Relaxed structures: InGaNSb

One point defect at a time was put into InGaNSb: N vacancy; In-on-Ga antisite; Ga-on-In antisite. The perfect cell has 28 atoms. Its lattice was held, and the atoms relaxed.

A neutral N vacancy in InGaNSb (R3m), 28-atom cell, relaxed in PBEsol (VASP):
{"group": "R3", "cell": {"a": 10.258, "c": 19.771}, "sites": [["Ga", "3a", 0, 0, 0.3769], ["Ga", "9b", 0.0592, 0.2428, 0.9732], ["Ga", "9b", 0.1417, 0.715, 0.304], ["In", "3a", 0, 0, 0.7626], ["In", "9b", 0.0535, 0.2623, 0.4276], ["In", "9b", 0.1415, 0.7103, 0.7679], ["N", "9b", 0.039, 0.2263, 0.0697], ["N", "9b", 0.1438, 0.7034, 0.4013], ["Sb", "3a", 0, 0, 0.9071], ["Sb", "9b", 0.0533, 0.2478, 0.5735], ["Sb", "9b", 0.1756, 0.7024, 0.9152]]}

A neutral In-on-Ga antisite in InGaNSb (R3m), 28-atom cell, relaxed in PBEsol (VASP):
{"group": "R3", "cell": {"a": 10.258, "c": 19.771}, "sites": [["Ga", "9b", 0.0442, 0.2367, 0.6906], ["Ga", "9b", 0.1435, 0.7134, 0.0232], ["In", "3a", 0, 0, 0.0189], ["In", "3a", 0, 0, 0.4811], ["In", "9b", 0.048, 0.2382, 0.149], ["In", "9b", 0.1423, 0.7142, 0.4795], ["N", "3a", 0, 0, 0.1273], ["N", "9b", 0.0481, 0.2384, 0.7877], ["N", "9b", 0.1432, 0.7148, 0.1203], ["Sb", "3a", 0, 0, 0.6263], ["Sb", "9b", 0.0457, 0.2375, 0.2931], ["Sb", "9b", 0.1302, 0.7189, 0.6221]]}

A neutral Ga-on-In antisite in InGaNSb (R3m), 28-atom cell, relaxed in PBEsol (VASP):
{"group": "R3", "cell": {"a": 10.258, "c": 19.771}, "sites": [["Ga", "3a", 0, 0, 0.1663], ["Ga", "3a", 0, 0, 0.6219], ["Ga", "9b", 0.0488, 0.2342, 0.8317], ["Ga", "9b", 0.1494, 0.7107, 0.1672], ["In", "9b", 0.0486, 0.2426, 0.2891], ["In", "9b", 0.1432, 0.7195, 0.625], ["N", "3a", 0, 0, 0.2637], ["N", "9b", 0.0492, 0.2364, 0.9293], ["N", "9b", 0.1603, 0.7096, 0.2647], ["Sb", "3a", 0, 0, 0.7621], ["Sb", "9b", 0.0468, 0.2413, 0.4341], ["Sb", "9b", 0.1372, 0.7091, 0.7709]]}
